Relaxed structures: TiVGe

A uniaxial stress strained TiVGe along [100]. Positive strain is tensile. Indices refer to the conventional cell of the ordered crystal (I4/mmm). The atoms and the rest of the lattice relaxed, so that the only stress is the imposed one.

TiVGe (I4/mmm), relaxed in HSE06:
{"group": "I4/mmm", "cell": {"a": 3.569, "c": 13.925}, "sites": [["Ge", "4e", 0, 0, 0.3654], ["Ti", "4e", 0, 0, 0.1773], ["V", "4c", 0, 0.5, 0]]}

TiVGe (I4/mmm), relaxed in HSEsol:
{"group": "I4/mmm", "cell": {"a": 3.537, "c": 13.831}, "sites": [["Ge", "4e", 0, 0, 0.3654], ["Ti", "4e", 0, 0, 0.1775], ["V", "4c", 0, 0.5, 0]]}

TiVGe (I4/mmm), -0.5% uniaxial strain along [100], relaxed in r2SCAN:
{"group": "Immm", "cell": {"a": 3.575, "b": 3.61, "c": 13.916}, "sites": [["Ge", "4i", 0, 0, 0.3647], ["Ti", "4i", 0, 0, 0.1755], ["V", "2b", 0, 0.5, 0.5], ["V", "2d", 0, 0.5, 0]]}

TiVGe (I4/mmm), -0.5% uniaxial strain along [100], relaxed in PBEsol:
{"group": "Immm", "cell": {"a": 3.545, "b": 3.578, "c": 13.849}, "sites": [["Ge", "4i", 0, 0, 0.3647], ["Ti", "4i", 0, 0, 0.1761], ["V", "2b", 0, 0.5, 0.5], ["V", "2d", 0, 0.5, 0]]}

TiVGe (I4/mmm), -0.5% uniaxial strain along [100], relaxed in HSE06:
{"group": "Immm", "cell": {"a": 3.551, "b": 3.588, "c": 13.923}, "sites": [["Ge", "4i", 0, 0, 0.3654], ["Ti", "4i", 0, 0, 0.1772], ["V", "2b", 0, 0.5, 0.5], ["V", "2d", 0, 0.5, 0]]}

TiVGe (I4/mmm), -0.5% uniaxial strain along [100], relaxed in HSEsol:
{"group": "Immm", "cell": {"a": 3.52, "b": 3.556, "c": 13.828}, "sites": [["Ge", "4i", 0, 0, 0.3654], ["Ti", "4i", 0, 0, 0.1774], ["V", "2b", 0, 0.5, 0.5], ["V", "2d", 0, 0.5, 0]]}

TiVGe (I4/mmm), +0.5% uniaxial strain along [100], relaxed in r2SCAN:
{"group": "Immm", "cell": {"a": 3.578, "b": 3.611, "c": 13.911}, "sites": [["Ge", "4i", 0, 0, 0.3647], ["Ti", "4i", 0, 0, 0.1754], ["V", "2b", 0, 0.5, 0.5], ["V", "2d", 0, 0.5, 0]]}

TiVGe (I4/mmm), +0.5% uniaxial strain along [100], relaxed in PBEsol:
{"group": "Immm", "cell": {"a": 3.546, "b": 3.58, "c": 13.844}, "sites": [["Ge", "4i", 0, 0, 0.3647], ["Ti", "4i", 0, 0, 0.176], ["V", "2b", 0, 0.5, 0.5], ["V", "2d", 0, 0.5, 0]]}

TiVGe (I4/mmm), +0.5% uniaxial strain along [100], relaxed in HSE06:
{"group": "Immm", "cell": {"a": 3.55, "b": 3.587, "c": 13.926}, "sites": [["Ge", "4i", 0, 0, 0.3654], ["Ti", "4i", 0, 0, 0.1773], ["V", "2b", 0, 0.5, 0.5], ["V", "2d", 0, 0.5, 0]]}

TiVGe (I4/mmm), +0.5% uniaxial strain along [100], relaxed in HSEsol:
{"group": "Immm", "cell": {"a": 3.518, "b": 3.555, "c": 13.83}, "sites": [["Ge", "4i", 0, 0, 0.3654], ["Ti", "4i", 0, 0, 0.1775], ["V", "2b", 0, 0.5, 0.5], ["V", "2d", 0, 0.5, 0]]}

TiVGe (I4/mmm), +1% uniaxial strain along [100], relaxed in r2SCAN:
{"group": "Immm", "cell": {"a": 3.563, "b": 3.629, "c": 13.908}, "sites": [["Ge", "4i", 0, 0, 0.3647], ["Ti", "4i", 0, 0, 0.1753], ["V", "2b", 0, 0.5, 0.5], ["V", "2d", 0, 0.5, 0]]}

TiVGe (I4/mmm), +1% uniaxial strain along [100], relaxed in PBEsol:
{"group": "Immm", "cell": {"a": 3.531, "b": 3.598, "c": 13.842}, "sites": [["Ge", "4i", 0, 0, 0.3647], ["Ti", "4i", 0, 0, 0.1759], ["V", "2b", 0, 0.5, 0.5], ["V", "2d", 0, 0.5, 0]]}

TiVGe (I4/mmm), +1% uniaxial strain along [100], relaxed in HSE06:
{"group": "Immm", "cell": {"a": 3.532, "b": 3.605, "c": 13.927}, "sites": [["Ge", "4i", 0, 0, 0.3654], ["Ti", "4i", 0, 0, 0.1773], ["V", "2b", 0, 0.5, 0.5], ["V", "2d", 0, 0.5, 0]]}

TiVGe (I4/mmm), +1% uniaxial strain along [100], relaxed in HSEsol:
{"group": "Immm", "cell": {"a": 3.5, "b": 3.573, "c": 13.831}, "sites": [["Ge", "4i", 0, 0, 0.3654], ["Ti", "4i", 0, 0, 0.1775], ["V", "2b", 0, 0.5, 0.5], ["V", "2d", 0, 0.5, 0]]}

TiVGe (I4/mmm), +1% uniaxial strain along [100], other dimensions held, relaxed in r2SCAN:
{"group": "Immm", "cell": {"a": 3.593, "b": 3.629, "c": 13.918}, "sites": [["Ge", "4i", 0, 0, 0.3647], ["Ti", "4i", 0, 0, 0.175], ["V", "2b", 0, 0.5, 0.5], ["V", "2d", 0, 0.5, 0]]}

TiVGe (I4/mmm), +1% uniaxial strain along [100], other dimensions held, relaxed in PBEsol:
{"group": "Immm", "cell": {"a": 3.562, "b": 3.598, "c": 13.845}, "sites": [["Ge", "4i", 0, 0, 0.3647], ["Ti", "4i", 0, 0, 0.1755], ["V", "2b", 0, 0.5, 0.5], ["V", "2d", 0, 0.5, 0]]}

TiVGe (I4/mmm), +1% uniaxial strain along [100], other dimensions held, relaxed in HSE06:
{"group": "Immm", "cell": {"a": 3.569, "b": 3.605, "c": 13.925}, "sites": [["Ge", "4i", 0, 0, 0.3653], ["Ti", "4i", 0, 0, 0.1767], ["V", "2b", 0, 0.5, 0.5], ["V", "2d", 0, 0.5, 0]]}

TiVGe (I4/mmm), +1% uniaxial strain along [100], other dimensions held, relaxed in HSEsol:
{"group": "Immm", "cell": {"a": 3.537, "b": 3.573, "c": 13.831}, "sites": [["Ge", "4i", 0, 0, 0.3654], ["Ti", "4i", 0, 0, 0.1769], ["V", "2b", 0, 0.5, 0.5], ["V", "2d", 0, 0.5, 0]]}
